MgNi2O4 (I41/amd)

The starting structure is Materials Project mp-755557.

Method
VASP relaxed the atoms and the lattice in PBE+U, with PBE PAW potentials (O, Mg, Ni_pv), a 520 eV cutoff, Gaussian smearing of 0.05 eV, U = 6.2 eV on Ni d and 6×6×6 k-points along the computed cell's own vectors. r2SCAN was run once at that geometry, with no U, from the same starting spins. The spins are collinear and spin–orbit coupling is left out, so no moment has an orbital part. An atom's moment is the part within a sphere round it, so the atoms' moments needn't add up to the cell's. In a test, such moments on V to Ni lay typically 0.2 to 0.4 μB from measured ordered moments. In a test, a search of spin orders like the one below ended with antiparallel spins for three in four known antiferromagnets, and with parallel ones for seven in eight ferromagnets.

Computing times, on virtual CPUs of a shared Intel Xeon server
Method | k-points | Work | Runs | Total CPU time
PBE+U (VASP) | 6×6×6 | 1 cell of 14 atoms, relaxed | 10 | 9.4 h
r2SCAN (VASP) | 6×6×6 | 1 cell of 14 atoms, fixed geometry | 1 | 34 min
A total includes any relaxation, mostly from another method's geometry, and further runs for band edges, spin states, other properties or references, whose cells and meshes can differ.

The PBE+U formation energy is against the pure elements, each relaxed by the same method but with no U on Ni. It includes the fitted corrections of Wang et al. (2021) that the Materials Project uses: −0.687 eV for each O and −2.541 eV for each Ni. In a test on known compounds, such values lay typically 0.05 eV per atom from measured enthalpies, and over 0.18 in one case of ten. It doesn't show whether the crystal is stable against other compounds.

Results
Property | Method and value
Net spin moment of the 14-atom cell | PBE+U gives 4.00 μB, r2SCAN gives 4.00 μB
Formation energy | PBE+U gives −1.589 eV/atom
Volume | PBE+U gives 10.26 Å³ per atom

In PBE+U the state given has parallel spins, and a gap at the computed k-points. Its spins started with sizes of 1 μB on Ni. The crystal was first relaxed from a start with parallel spins, and two other patterns of signs were then tried at that geometry. The first state is the one given. The nearest other had antiparallel spins that cancel, and lay 7 meV per atom of Ni above it. So small a difference leaves the true order open. The relaxation kept the symmetry of the atoms and their starting spins. Any distortions of under 0.02 Å were then averaged out.

Structure
The crystal is tetragonal, I41/amd (No. 141, origin choice 1), with a = 5.667 Å, c = 8.944 Å. These and the sites are of the conventional cell, and the computed one has 14 atoms.

Element | Site | Position | Spin moment in PBE+U (μB) | Spin moment in r2SCAN (μB)
O | 16h | 0.2257, 0, 0.1138 | −0.07 | 0.04
Mg | 4b | 0, 0, 1/2 | 0.00 | 0.01
Ni | 8c | 0, 1/4, 0.1250 | 1.16 | 0.90